SnGe12C3 (Pm)

This crystal was built from SnGe12Si3 (Pm; itself made from Ge by substitution) by replacing Si by C.

Method
The geometry is from r2SCAN (VASP, 520 eV cutoff) under symmetry constraints. Values from PBEsol (GPAW) and the machine-learned potential PET-OMat-S follow a separate relaxation.

Computing times, on virtual CPUs of a shared Intel Xeon server
Method | k-points | One run
r2SCAN (VASP) | 5×8×3 | not given
r2SCAN (GPAW) | 5×8×3 | 4.7 min on 8 CPUs
PBEsol (GPAW) | 5×8×3 | 2.2 min on 6 CPUs
PET-OMat-S | n/a | under 1 s on 1 CPU
One run is the wall time to compute the 16-atom cell from scratch, at fixed geometry with those k-points, plus any analysis of its bands, orbitals and charges, which differs between methods.

The formation energy's elemental references include diamond-cubic C. The density of states is a broadened average over interpolated bands, and can be 20% or more from the value at the Fermi level itself.

Structure
The crystal is monoclinic (Pm). Its primitive cell in POSCAR format:
SnGe12C3
1.0
-1.123 0 -6.4731
0 3.77 0
12.4831 0 -0.0264
C Ge Sn
3 12 1
Direct
0.5798 0 0.6979
0.7909 0.5 0.9253
0.7364 0 0.2465
0.9464 0 0.9807
0.0121 0 0.1882
0.2459 0.5 0.2453
0.3436 0.5 0.4444
0.0691 0.5 0.7009
0.5253 0 0.5295
0.2963 0 0.7467
0.315 0 0.9418
0.7294 0.5 0.7609
0.5363 0.5 0.996
0.5946 0.5 0.1915
0.7834 0 0.408
0.9955 0.5 0.4962

Properties
Formation energy (eV/atom): r2SCAN gives 0.455, PBEsol gives 0.442, PET-OMat-S gives 0.437
Volume per atom (Å³): r2SCAN gives 19.05, PBEsol gives 18.97, PET-OMat-S gives 19.55
Bulk modulus (GPa): PET-OMat-S gives 72
Density of states within 0.4 eV of E_F (states/eV per atom): r2SCAN gives 0.12, PBEsol gives 0.17

It has no band gap in r2SCAN.

Stability
At 0 K, PET-OMat-S finds no imaginary vibration in a supercell of 64 atoms. In r2SCAN it is unstable against its elements.